Relaxed structures: Mo3Ir

Biaxial strain was applied to Mo3Ir in the (001) plane. Positive strain is tensile. The atoms and the rest of the lattice relaxed, so that the only stress is the imposed one.

Mo3Ir (Pm-3n), relaxed in PBEsol:
{"group": "Pm-3n", "cell": {"a": 4.94}, "sites": [["Ir", "2a", 0, 0, 0], ["Mo", "6c", 0, 0.5, 0.25]]}

Mo3Ir (Pm-3n), -1.2% biaxial strain in the (001) plane, relaxed in PBEsol:
{"group": "P4_2/mmc", "cell": {"a": 4.881, "c": 4.982}, "sites": [["Ir", "2c", 0, 0.5, 0], ["Mo", "2e", 0, 0, 0.25], ["Mo", "4k", 0.2494, 0.5, 0.5]]}

Mo3Ir (Pm-3n), +1.2% biaxial strain in the (001) plane, relaxed in PBEsol:
{"group": "P4_2/mmc", "cell": {"a": 5.0, "c": 4.902}, "sites": [["Ir", "2c", 0, 0.5, 0], ["Mo", "2e", 0, 0, 0.25], ["Mo", "4k", 0.2507, 0.5, 0.5]]}

Mo3Ir (Pm-3n), +2.4% biaxial strain in the (001) plane, relaxed in PBEsol:
{"group": "P4_2/mmc", "cell": {"a": 5.059, "c": 4.865}, "sites": [["Ir", "2c", 0, 0.5, 0], ["Mo", "2e", 0, 0, 0.25], ["Mo", "4k", 0.2515, 0.5, 0.5]]}

Mo3Ir (Pm-3n), +2.4% biaxial strain in the (001) plane, other dimensions held, relaxed in PBEsol:
{"group": "P4_2/mmc", "cell": {"a": 5.059, "c": 4.94}, "sites": [["Ir", "2c", 0, 0.5, 0], ["Mo", "2e", 0, 0, 0.25], ["Mo", "4k", 0.2509, 0.5, 0.5]]}
